Relaxed structures: Au5Sn

In Au5Sn, every Au atom was replaced by Si, Ge or In. Each began in the structure of Au5Sn, and the atoms and the lattice relaxed within its symmetry.

Ge5Sn (R32), unstable to distortion according to a learned potential, relaxed in PBEsol:
{"group": "R32", "cell": {"a": 5.218, "c": 15.047}, "sites": [["Ge", "6c", 0, 0, 0.3235], ["Ge", "9e", 0, 0.6814, 0.5], ["Sn", "3a", 0, 0, 0]]}
